Relaxed structures: Pd4Se3S5

In Pd4Se3S5, every Pd atom was replaced by Hf, Ta or Pt. Each began in the structure of Pd4Se3S5, and the atoms and the lattice relaxed within its symmetry.

Pd4Se3S5 (P3m1), relaxed in optB88-vdW (CP2K):
{"group": "P3m1", "cell": {"a": 7.363, "c": 4.935}, "sites": [["Pd", "1c", "2/3", "1/3", 0.0086], ["Pd", "3d", 0.1689, 0.3378, 0.0066], ["S", "1a", 0, 0, 0.2414], ["S", "1b", "1/3", "2/3", 0.7613], ["S", "3d", 0.501, 0.0021, 0.2614], ["Se", "3d", 0.3349, 0.1675, 0.7282]]}

Hf4Se3S5 (P3m1), relaxed in r2SCAN+D3(BJ) (our DFT code):
{"group": "P3m1", "cell": {"a": 7.348, "c": 6.023}, "sites": [["Hf", "1c", "2/3", "1/3", 0.9891], ["Hf", "3d", 0.1679, 0.3357, 0.9915], ["S", "1a", 0, 0, 0.761], ["S", "1b", "1/3", "2/3", 0.2283], ["S", "3d", 0.5003, 0.0006, 0.758], ["Se", "3d", 0.3334, 0.1667, 0.2577]]}

Hf4Se3S5 (P3m1), relaxed in rVV10 (our DFT code):
{"group": "P3m1", "cell": {"a": 7.427, "c": 6.005}, "sites": [["Hf", "1c", "2/3", "1/3", 0.0123], ["Hf", "3d", 0.1679, 0.3358, 0.0092], ["S", "1a", 0, 0, 0.2429], ["S", "1b", "1/3", "2/3", 0.7682], ["S", "3d", 0.5003, 0.0006, 0.2464], ["Se", "3d", 0.3334, 0.1667, 0.7367]]}

Hf4Se3S5 (P3m1), relaxed in HSE06+D3(BJ) (our DFT code):
{"group": "P3m1", "cell": {"a": 7.274, "c": 5.812}, "sites": [["Hf", "1b", "1/3", "2/3", 0.9884], ["Hf", "3d", 0.3309, 0.1655, 0.9916], ["S", "1a", 0, 0, 0.2392], ["S", "1c", "2/3", "1/3", 0.751], ["S", "3d", 0.1667, 0.3335, 0.7474], ["Se", "3d", 0.0002, 0.5001, 0.2681]]}

Hf4Se3S5 (P3m1), relaxed in optB88-vdW (CP2K):
{"group": "P3m1", "cell": {"a": 7.364, "c": 6.015}, "sites": [["Hf", "1c", "2/3", "1/3", 0.9881], ["Hf", "3d", 0.1679, 0.3359, 0.9912], ["S", "1a", 0, 0, 0.7585], ["S", "1b", "1/3", "2/3", 0.2307], ["S", "3d", 0.5002, 0.0003, 0.7551], ["Se", "3d", 0.3335, 0.1667, 0.2613]]}

Ta4Se3S5 (P3m1), relaxed in rVV10 (our DFT code):
{"group": "P3m1", "cell": {"a": 6.905, "c": 6.122}, "sites": [["S", "1a", 0, 0, 0.7494], ["S", "1b", "1/3", "2/3", 0.242], ["S", "3d", 0.5002, 0.0005, 0.7435], ["Se", "3d", 0.3326, 0.1663, 0.2707], ["Ta", "1c", "2/3", "1/3", 0.9915], ["Ta", "3d", 0.1689, 0.3377, 0.9915]]}

Ta4Se3S5 (P3m1), relaxed in HSE06+D3(BJ) (our DFT code):
{"group": "P3m1", "cell": {"a": 6.69, "c": 5.837}, "sites": [["S", "1a", 0, 0, 0.7379], ["S", "1b", "1/3", "2/3", 0.2536], ["S", "3d", 0.5, 0.0001, 0.7327], ["Se", "3d", 0.3327, 0.1663, 0.2805], ["Ta", "1c", "2/3", "1/3", 0.9917], ["Ta", "3d", 0.1685, 0.337, 0.9924]]}

Ta4Se3S5 (P3m1), relaxed in optB88-vdW (CP2K):
{"group": "P3m1", "cell": {"a": 6.864, "c": 6.157}, "sites": [["S", "1a", 0, 0, 0.2471], ["S", "1b", "1/3", "2/3", 0.7613], ["S", "3d", 0.5002, 0.0004, 0.253], ["Se", "3d", 0.3327, 0.1663, 0.7329], ["Ta", "1c", "2/3", "1/3", 0.0085], ["Ta", "3d", 0.169, 0.338, 0.0084]]}

Pt4Se3S5 (P3m1), relaxed in rVV10 (our DFT code):
{"group": "P3m1", "cell": {"a": 7.395, "c": 5.09}, "sites": [["Pt", "1c", "2/3", "1/3", 0.9925], ["Pt", "3d", 0.1685, 0.3369, 0.9941], ["S", "1a", 0, 0, 0.7653], ["S", "1b", "1/3", "2/3", 0.229], ["S", "3d", 0.5004, 0.0008, 0.7488], ["Se", "3d", 0.3345, 0.1672, 0.2614]]}

Pt4Se3S5 (P3m1), relaxed in HSE06+D3(BJ) (our DFT code) (doubtful: it relaxed to a cell whose proportions differ from the given one's by over 8%):
{"group": "P3m1", "cell": {"a": 7.201, "c": 4.728}, "sites": [["Pt", "1c", "2/3", "1/3", 0.0084], ["Pt", "3d", 0.1685, 0.3369, 0.006], ["S", "1a", 0, 0, 0.2435], ["S", "1b", "1/3", "2/3", 0.7605], ["S", "3d", 0.5001, 0.0002, 0.2599], ["Se", "3d", 0.3343, 0.1672, 0.7299]]}

Pt4Se3S5 (P3m1), relaxed in optB88-vdW (CP2K):
{"group": "P3m1", "cell": {"a": 7.335, "c": 5.23}, "sites": [["Pt", "1c", "2/3", "1/3", 0.9917], ["Pt", "3d", 0.1685, 0.337, 0.994], ["S", "1a", 0, 0, 0.7696], ["S", "1b", "1/3", "2/3", 0.2246], ["S", "3d", 0.5002, 0.0004, 0.7548], ["Se", "3d", 0.3345, 0.1673, 0.2559]]}

Ta4Se3S5 (P3m1), held on the lattice of Pd4Se3S5, relaxed in r2SCAN+D3(BJ) (our DFT code):
{"group": "P3m1", "cell": {"a": 7.258, "c": 4.788}, "sites": [["S", "1a", 0, 0, 0.2332], ["S", "1b", "1/3", "2/3", 0.6991], ["S", "3d", 0.5113, 0.0226, 0.2844], ["Se", "3d", 0.3165, 0.1582, 0.7184], ["Ta", "1c", "2/3", "1/3", 0.9679], ["Ta", "3d", 0.1894, 0.3788, 0.0305]]}

Ta4Se3S5 (P3m1), held on the lattice of Pd4Se3S5, relaxed in rVV10 (our DFT code):
{"group": "P3m1", "cell": {"a": 7.414, "c": 4.856}, "sites": [["S", "1a", 0, 0, 0.2296], ["S", "1b", "1/3", "2/3", 0.7013], ["S", "3d", 0.511, 0.022, 0.2826], ["Se", "3d", 0.3168, 0.1584, 0.7198], ["Ta", "1c", "2/3", "1/3", 0.9635], ["Ta", "3d", 0.1902, 0.3805, 0.0328]]}

Ta4Se3S5 (P3m1), held on the lattice of Pd4Se3S5, relaxed in HSE06+D3(BJ) (our DFT code):
{"group": "P3m1", "cell": {"a": 7.196, "c": 4.546}, "sites": [["S", "1a", 0, 0, 0.7625], ["S", "1b", "1/3", "2/3", 0.3155], ["S", "3d", 0.5162, 0.0324, 0.71], ["Se", "3d", 0.3053, 0.1526, 0.2837], ["Ta", "1c", "2/3", "1/3", 0.0541], ["Ta", "3d", 0.1914, 0.3828, 0.9623]]}

Ta4Se3S5 (P3m1), held on the lattice of Pd4Se3S5, relaxed in optB88-vdW (CP2K):
{"group": "P3m1", "cell": {"a": 7.363, "c": 4.935}, "sites": [["S", "1a", 0, 0, 0.2304], ["S", "1b", "1/3", "2/3", 0.7069], ["S", "3d", 0.5097, 0.0193, 0.2806], ["Se", "3d", 0.3198, 0.1599, 0.7202], ["Ta", "1c", "2/3", "1/3", 0.9707], ["Ta", "3d", 0.1888, 0.3776, 0.0299]]}
